Relaxed structures: As2S3

In As2S3, a fraction x of the As atoms was replaced by Bi. Every composition used one cell of 20 atoms with 8 of these sites, and the atoms and the lattice relaxed.

As2S3 (Pnma), relaxed in vdW-DF2 (VASP):
{"group": "Pnma", "cell": {"a": 11.888, "b": 3.709, "c": 11.493}, "sites": [["As", "4c", 0.0545, 0.25, 0.1713], ["As", "4c", 0.1261, 0.75, 0.4554], ["S", "4c", 0.0535, 0.25, 0.6212], ["S", "4c", 0.131, 0.75, 0.0596], ["S", "4c", 0.2008, 0.25, 0.3124]]}

As2S3 (Pnma), relaxed in r2SCAN+D3(BJ)-ATM (our DFT code):
{"group": "Pnma", "cell": {"a": 11.251, "b": 3.535, "c": 11.128}, "sites": [["As", "4c", 0.052, 0.25, 0.1749], ["As", "4c", 0.1304, 0.75, 0.4599], ["S", "4c", 0.0537, 0.25, 0.6178], ["S", "4c", 0.1314, 0.75, 0.0628], ["S", "4c", 0.2017, 0.25, 0.3136]]}

BiAs3S6 (Pmc21), unstable to distortion according to a learned potential, relaxed in rVV10 (our DFT code):
{"group": "Pmc2_1", "cell": {"a": 3.731, "b": 10.851, "c": 11.74}, "sites": [["As", "2a", 0, 0.0732, 0.5576], ["As", "2b", 0.5, 0.2155, 0.1313], ["As", "2b", 0.5, 0.4194, 0.4472], ["Bi", "2a", 0, 0.2772, 0.8467], ["S", "2a", 0, 0.0634, 0.2094], ["S", "2a", 0, 0.2991, 0.3784], ["S", "2a", 0, 0.3713, 0.0545], ["S", "2b", 0.5, 0.1087, 0.9602], ["S", "2b", 0.5, 0.1969, 0.6295], ["S", "2b", 0.5, 0.4549, 0.7853]]}

BiAsS3 (Pmn21), unstable to distortion according to a learned potential, relaxed in rVV10 (our DFT code):
{"group": "Pmn2_1", "cell": {"a": 3.826, "b": 11.731, "c": 11.082}, "sites": [["As", "2a", 0, 0.7053, 0.191], ["As", "2a", 0, 0.8857, 0.5487], ["Bi", "2a", 0, 0.2371, 0.3505], ["Bi", "2a", 0, 0.4117, 0.9652], ["S", "2a", 0, 0.0536, 0.1764], ["S", "2a", 0, 0.2146, 0.8439], ["S", "2a", 0, 0.38, 0.5594], ["S", "2a", 0, 0.5291, 0.2917], ["S", "2a", 0, 0.7021, 0.6216], ["S", "2a", 0, 0.8806, 0.9517]]}

BiAsS3 (Pmn21), unstable to distortion according to a learned potential, relaxed in vdW-DF2 (VASP):
{"group": "Pmn2_1", "cell": {"a": 3.917, "b": 12.398, "c": 11.402}, "sites": [["As", "2a", 0, 0.6977, 0.1877], ["As", "2a", 0, 0.8776, 0.5518], ["Bi", "2a", 0, 0.2352, 0.3583], ["Bi", "2a", 0, 0.4034, 0.9605], ["S", "2a", 0, 0.0621, 0.1752], ["S", "2a", 0, 0.219, 0.8408], ["S", "2a", 0, 0.3805, 0.5571], ["S", "2a", 0, 0.5324, 0.2931], ["S", "2a", 0, 0.701, 0.62], ["S", "2a", 0, 0.8765, 0.9556]]}

BiAsS3 (Pmn21), unstable to distortion according to a learned potential, relaxed in r2SCAN+D3(BJ)-ATM (our DFT code):
{"group": "Pmn2_1", "cell": {"a": 3.739, "b": 11.813, "c": 10.995}, "sites": [["As", "2a", 0, 0.7001, 0.1948], ["As", "2a", 0, 0.8779, 0.549], ["Bi", "2a", 0, 0.2396, 0.3554], ["Bi", "2a", 0, 0.4152, 0.9661], ["S", "2a", 0, 0.0632, 0.1738], ["S", "2a", 0, 0.2246, 0.8424], ["S", "2a", 0, 0.3813, 0.559], ["S", "2a", 0, 0.5286, 0.2912], ["S", "2a", 0, 0.699, 0.6189], ["S", "2a", 0, 0.8791, 0.9495]]}

Bi7AsS12 (Pm), relaxed in rVV10 (our DFT code):
{"group": "Pm", "cell": {"a": 11.262, "b": 4.008, "c": 11.381, "beta": 90.86}, "sites": [["As", "1b", 0.5579, 0.5, 0.1415], ["Bi", "1a", 0.028, 0, 0.3412], ["Bi", "1a", 0.4569, 0, 0.8405], ["Bi", "1a", 0.6695, 0, 0.513], ["Bi", "1a", 0.8359, 0, 0.9999], ["Bi", "1b", 0.184, 0.5, 0.0013], ["Bi", "1b", 0.3314, 0.5, 0.4841], ["Bi", "1b", 0.9704, 0.5, 0.6645], ["S", "1a", 0.0595, 0, 0.8832], ["S", "1a", 0.1279, 0, 0.5532], ["S", "1a", 0.3736, 0, 0.0565], ["S", "1a", 0.4435, 0, 0.3733], ["S", "1a", 0.6838, 0, 0.2031], ["S", "1a", 0.8069, 0, 0.7194], ["S", "1b", 0.1879, 0.5, 0.2834], ["S", "1b", 0.2977, 0.5, 0.7864], ["S", "1b", 0.5551, 0.5, 0.6277], ["S", "1b", 0.627, 0.5, 0.9528], ["S", "1b", 0.8652, 0.5, 0.4511], ["S", "1b", 0.9379, 0.5, 0.1241]]}
